Relaxed structures: SiGe

A uniaxial stress strained SiGe along [001]. Positive strain is tensile. The atoms and the rest of the lattice relaxed, so that the only stress is the imposed one.

SiGe (P4322), relaxed in r2SCAN (VASP):
{"group": "P4_322", "cell": {"a": 5.547, "c": 5.547}, "sites": [["Ge", "4b", 0.2444, 0.5, 0.75], ["Si", "4a", 0, 0.2447, 0]]}

SiGe (P4322), relaxed in PBEsol (Quantum ESPRESSO):
{"group": "P4_322", "cell": {"a": 5.541, "c": 5.543}, "sites": [["Ge", "4b", 0.2442, 0.5, 0.75], ["Si", "4a", 0, 0.2446, 0]]}

SiGe (P4322), relaxed in WC (SIESTA):
{"group": "P4_322", "cell": {"a": 5.583, "c": 5.586}, "sites": [["Ge", "4b", 0.2437, 0.5, 0.75], ["Si", "4a", 0, 0.2441, 0]]}

SiGe (P4322), -1.2% uniaxial strain along [001], relaxed in r2SCAN (VASP):
{"group": "P4_322", "cell": {"a": 5.565, "c": 5.48}, "sites": [["Ge", "4b", 0.2444, 0.5, 0.75], ["Si", "4a", 0, 0.2447, 0]]}

SiGe (P4322), -1.2% uniaxial strain along [001], relaxed in PBEsol (Quantum ESPRESSO):
{"group": "P4_322", "cell": {"a": 5.56, "c": 5.476}, "sites": [["Ge", "4b", 0.2443, 0.5, 0.75], ["Si", "4a", 0, 0.2447, 0]]}

SiGe (P4322), -1.2% uniaxial strain along [001], relaxed in WC (SIESTA):
{"group": "P4_322", "cell": {"a": 5.602, "c": 5.519}, "sites": [["Ge", "4b", 0.2437, 0.5, 0.75], ["Si", "4a", 0, 0.2441, 0]]}

SiGe (P4322), +1.2% uniaxial strain along [001], relaxed in r2SCAN (VASP):
{"group": "P4_322", "cell": {"a": 5.53, "c": 5.613}, "sites": [["Ge", "4b", 0.2443, 0.5, 0.75], ["Si", "4a", 0, 0.2447, 0]]}

SiGe (P4322), +1.2% uniaxial strain along [001], relaxed in PBEsol (Quantum ESPRESSO):
{"group": "P4_322", "cell": {"a": 5.523, "c": 5.609}, "sites": [["Ge", "4b", 0.2442, 0.5, 0.75], ["Si", "4a", 0, 0.2446, 0]]}

SiGe (P4322), +1.2% uniaxial strain along [001], relaxed in WC (SIESTA):
{"group": "P4_322", "cell": {"a": 5.565, "c": 5.653}, "sites": [["Ge", "4b", 0.2437, 0.5, 0.75], ["Si", "4a", 0, 0.244, 0]]}

SiGe (P4322), +2.4% uniaxial strain along [001], relaxed in r2SCAN (VASP):
{"group": "P4_322", "cell": {"a": 5.513, "c": 5.68}, "sites": [["Ge", "4b", 0.2443, 0.5, 0.75], ["Si", "4a", 0, 0.2446, 0]]}

SiGe (P4322), +2.4% uniaxial strain along [001], relaxed in PBEsol (Quantum ESPRESSO):
{"group": "P4_322", "cell": {"a": 5.505, "c": 5.676}, "sites": [["Ge", "4b", 0.2441, 0.5, 0.75], ["Si", "4a", 0, 0.2445, 0]]}

SiGe (P4322), +2.4% uniaxial strain along [001], relaxed in WC (SIESTA):
{"group": "P4_322", "cell": {"a": 5.547, "c": 5.72}, "sites": [["Ge", "4b", 0.2436, 0.5, 0.75], ["Si", "4a", 0, 0.244, 0]]}

SiGe (P4322), +2.4% uniaxial strain along [001], other dimensions held, relaxed in r2SCAN (VASP):
{"group": "P4_322", "cell": {"a": 5.547, "c": 5.68}, "sites": [["Ge", "4b", 0.2443, 0.5, 0.75], ["Si", "4a", 0, 0.2446, 0]]}

SiGe (P4322), +2.4% uniaxial strain along [001], other dimensions held, relaxed in PBEsol (Quantum ESPRESSO):
{"group": "P4_322", "cell": {"a": 5.541, "c": 5.676}, "sites": [["Ge", "4b", 0.2442, 0.5, 0.75], ["Si", "4a", 0, 0.2445, 0]]}

SiGe (P4322), +2.4% uniaxial strain along [001], other dimensions held, relaxed in WC (SIESTA):
{"group": "P4_322", "cell": {"a": 5.583, "c": 5.72}, "sites": [["Ge", "4b", 0.2437, 0.5, 0.75], ["Si", "4a", 0, 0.244, 0]]}
